Computed properties of Rb7LiO4 (P-43m)

Rb7LiO4 was modelled from Li2O (Fm-3m) by replacing 87.5% of the Li by Rb in an ordered pattern.

We optimised the atoms and lattice with plane-wave HSE06 in VASP, keeping the symmetry. For comparison we relaxed it with r2SCAN (VASP) and the machine-learned potential MACE-MPA-0.

Computing times, on virtual CPUs of a shared Intel Xeon server
Method | k-points | One run
HSE06 (VASP) | 3×3×3 | 7.9 min on 12 CPUs
r2SCAN (VASP) | 4×4×4 | 4.3 min on 1 CPU
r2SCAN+rVV10 (VASP) | 4×4×4 | 7.2 min on 1 CPU
MGGAC (VASP) | 4×4×4 | 5.3 min on 1 CPU
DD-RSH-CAM (VASP) | 2×2×2 | 7.8 min on 2 CPUs
MACE-MPA-0 | n/a | under 1 s on 1 CPU
One run is the wall time to compute the 12-atom cell from scratch, at fixed geometry with those k-points, plus any analysis of its bands, orbitals and charges, which differs between methods. One run of DD-RSH-CAM (VASP) leaves out the run for its permittivity. Semilocal runs correct the energies, forces and stresses of HSE06 (VASP) for a coarse k-mesh, and a single run's time leaves them out.

A machine-learned potential finds that this structure, once disturbed, distorts and gains at least 131 meV per atom. The HSE06 k-mesh is coarse, which can put its gap about 0.05 eV off.

The crystal is cubic (P-43m). Its primitive cell in POSCAR format:
Rb7LiO4
1.0
0 0 6.6232
6.6232 0 0
0 6.6232 0
Rb Li O
7 1 4
Direct
0.25 0.25 0.25
0.25 0.75 0.75
0.75 0.25 0.75
0.75 0.75 0.25
0.75 0.75 0.75
0.25 0.75 0.25
0.25 0.25 0.75
0.75 0.25 0.25
0.9886 0.0114 0.0114
0.9886 0.4886 0.4886
0.5114 0.0114 0.4886
0.5114 0.4886 0.0114

Band gap (eV): HSE06 gives 2.65, r2SCAN gives 1.81
Formation energy (eV/atom): HSE06 gives −0.853, r2SCAN gives −1.053, MACE-MPA-0 gives −0.970
Volume per atom (Å³): HSE06 gives 24.21, r2SCAN gives 24.03, MACE-MPA-0 gives 25.10
Harmonic-mean electron mass (m_e): r2SCAN gives 0.384
Harmonic-mean hole mass (m_e): r2SCAN gives 3.35

In HSE06 the gap is direct in this ordered cell; the valence edge is mainly O p; the conduction edge is mainly Rb s. The hybrid DD-RSH-CAM in the program VASP disagrees on the band gap, giving 4.02 eV.

At 0 K, PBEsol in the program VASP finds it unstable, with imaginary vibration at the zone centre (down to 191i cm⁻¹).